Relaxed structures: WMoS2Te2

In WMoS2Te2, one Te atom in 12 (site 1 of 4) was replaced by P, As or Bi. All runs used one cell of 36 atoms, in which the atoms and the lattice relaxed.

WMoS2Te2 (P3m1), relaxed in PBE+D3(BJ) (VASP):
{"group": "P3m1", "cell": {"a": 3.313, "c": 25.817}, "sites": [["Mo", "1b", "1/3", "2/3", 0.8763], ["Mo", "1c", "2/3", "1/3", 0.6289], ["S", "1b", "1/3", "2/3", 0.0686], ["S", "1b", "1/3", "2/3", 0.186], ["S", "1b", "1/3", "2/3", 0.6861], ["S", "1c", "2/3", "1/3", 0.4366], ["Te", "1b", "1/3", "2/3", 0.5546], ["Te", "1c", "2/3", "1/3", 0.3042], ["Te", "1c", "2/3", "1/3", 0.8026], ["Te", "1c", "2/3", "1/3", 0.9497], ["W", "1b", "1/3", "2/3", 0.379], ["W", "1c", "2/3", "1/3", 0.1274]]}

P substituting for Te (site 1 of 4) in WMoS2Te2 (P3m1), 1 in 12, relaxed in PBE+D3(BJ) (VASP):
{"group": "P31m", "cell": {"a": 5.715, "c": 25.606}, "sites": [["Mo", "1a", 0, 0, 0.3733], ["Mo", "2b", "1/3", "2/3", 0.373], ["Mo", "3c", 0, 0.6667, 0.125], ["P", "1a", 0, 0, 0.6837], ["S", "1a", 0, 0, 0.5602], ["S", "2b", "1/3", "2/3", 0.5647], ["S", "3c", 0, 0.6662, 0.9304], ["S", "3c", 0, 0.6669, 0.3155], ["S", "3c", 0, 0.6683, 0.8111], ["Te", "1a", 0, 0, 0.0505], ["Te", "1a", 0, 0, 0.1997], ["Te", "2b", "1/3", "2/3", 0.0506], ["Te", "2b", "1/3", "2/3", 0.1997], ["Te", "2b", "1/3", "2/3", 0.6953], ["Te", "3c", 0, 0.6659, 0.4485], ["W", "1a", 0, 0, 0.871], ["W", "2b", "1/3", "2/3", 0.8707], ["W", "3c", 0, 0.6784, 0.6207]]}

As substituting for Te (site 1 of 4) in WMoS2Te2 (P3m1), 1 in 12, relaxed in PBE+D3(BJ) (VASP):
{"group": "P31m", "cell": {"a": 5.722, "c": 25.605}, "sites": [["As", "1a", 0, 0, 0.6887], ["Mo", "1a", 0, 0, 0.3731], ["Mo", "2b", "1/3", "2/3", 0.373], ["Mo", "3c", 0, 0.6667, 0.1251], ["S", "1a", 0, 0, 0.5607], ["S", "2b", "1/3", "2/3", 0.5635], ["S", "3c", 0, 0.6663, 0.9306], ["S", "3c", 0, 0.6668, 0.3155], ["S", "3c", 0, 0.6679, 0.8114], ["Te", "1a", 0, 0, 0.0507], ["Te", "1a", 0, 0, 0.1997], ["Te", "2b", "1/3", "2/3", 0.0507], ["Te", "2b", "1/3", "2/3", 0.1997], ["Te", "2b", "1/3", "2/3", 0.6945], ["Te", "3c", 0, 0.6662, 0.4483], ["W", "1a", 0, 0, 0.8712], ["W", "2b", "1/3", "2/3", 0.871], ["W", "3c", 0, 0.6746, 0.6196]]}

Bi substituting for Te (site 1 of 4) in WMoS2Te2 (P3m1), 1 in 12, spin-polarized, relaxed in PBE+D3(BJ) (VASP):
{"group": "P31m", "cell": {"a": 5.742, "c": 25.758}, "sites": [["Bi", "1a", 0, 0, 0.6999], ["Mo", "1a", 0, 0, 0.3717], ["Mo", "2b", "1/3", "2/3", 0.3717], ["Mo", "3c", 0, 0.6666, 0.1254], ["S", "1a", 0, 0, 0.5603], ["S", "2b", "1/3", "2/3", 0.5602], ["S", "3c", 0, 0.6661, 0.8143], ["S", "3c", 0, 0.6666, 0.3146], ["S", "3c", 0, 0.6668, 0.9325], ["Te", "1a", 0, 0, 0.0518], ["Te", "1a", 0, 0, 0.1992], ["Te", "2b", "1/3", "2/3", 0.0518], ["Te", "2b", "1/3", "2/3", 0.1992], ["Te", "2b", "1/3", "2/3", 0.6915], ["Te", "3c", 0, 0.6667, 0.4463], ["W", "1a", 0, 0, 0.8733], ["W", "2b", "1/3", "2/3", 0.8735], ["W", "3c", 0, 0.6684, 0.6161]]}
